Relaxed structures: MgTe

Hydrostatic pressure was applied to MgTe. The atoms and the lattice relaxed at each pressure.

MgTe (P42/mnm), relaxed in PBEsol (VASP):
{"group": "P4_2/mnm", "cell": {"a": 7.762, "c": 4.631}, "sites": [["Mg", "4f", 0.1699, 0.1699, 0], ["Te", "4g", 0.1911, 0.8089, 0]]}

MgTe (P42/mnm), relaxed in B1WC (VASP):
{"group": "P4_2/mnm", "cell": {"a": 7.743, "c": 4.608}, "sites": [["Mg", "4f", 0.17, 0.17, 0], ["Te", "4g", 0.1908, 0.8092, 0]]}

MgTe (P42/mnm), relaxed in LDA (SIESTA):
{"group": "P4_2/mnm", "cell": {"a": 7.694, "c": 4.638}, "sites": [["Mg", "4f", 0.1718, 0.1718, 0], ["Te", "4g", 0.1909, 0.8091, 0]]}

MgTe (P42/mnm), at 2 GPa, relaxed in PBEsol (VASP):
{"group": "P4_2/mnm", "cell": {"a": 7.509, "c": 4.654}, "sites": [["Mg", "4f", 0.1695, 0.1695, 0], ["Te", "4g", 0.1972, 0.8028, 0]]}

MgTe (P42/mnm), at 2 GPa, relaxed in r2SCAN (VASP):
{"group": "P4_2/mnm", "cell": {"a": 7.581, "c": 4.627}, "sites": [["Mg", "4f", 0.169, 0.169, 0], ["Te", "4g", 0.1955, 0.8045, 0]]}

MgTe (P42/mnm), at 2 GPa, relaxed in B1WC (VASP):
{"group": "P4_2/mnm", "cell": {"a": 7.505, "c": 4.627}, "sites": [["Mg", "4f", 0.1697, 0.1697, 0], ["Te", "4g", 0.1964, 0.8036, 0]]}

MgTe (P42/mnm), at 2 GPa, relaxed in HSE06 (VASP):
{"group": "P4_2/mnm", "cell": {"a": 7.597, "c": 4.61}, "sites": [["Mg", "4f", 0.1696, 0.1696, 0], ["Te", "4g", 0.1941, 0.8059, 0]]}

MgTe (P42/mnm), at 4 GPa, relaxed in PBEsol (VASP):
{"group": "P4_2/mnm", "cell": {"a": 5.772, "c": 5.776}, "sites": [["Mg", "4f", 0.2498, 0.2498, 0], ["Te", "4g", 0.25, 0.25, 0.5]]}

MgTe (started in P42/mnm), at 4 GPa, relaxed in r2SCAN (VASP):
{"group": "I4/mmm", "cell": {"a": 4.108, "c": 5.809}, "sites": [["Mg", "2b", 0, 0, 0.5], ["Te", "2a", 0, 0, 0]]}

MgTe (P42/mnm), at 4 GPa, relaxed in B1WC (VASP):
{"group": "P4_2/mnm", "cell": {"a": 5.762, "c": 5.764}, "sites": [["Mg", "4f", 0.2499, 0.2499, 0], ["Te", "4g", 0.25, 0.25, 0.5]]}

MgTe (started in P42/mnm), at 4 GPa, relaxed in HSE06 (VASP):
{"group": "Fm-3m", "cell": {"a": 5.791}, "sites": [["Mg", "4b", 0, 0, 0.5], ["Te", "4a", 0, 0, 0]]}

MgTe (started in P42/mnm), at 4 GPa, relaxed in LDA (SIESTA):
{"group": "Fm-3m", "cell": {"a": 5.76}, "sites": [["Mg", "4b", 0, 0, 0.5], ["Te", "4a", 0, 0, 0]]}
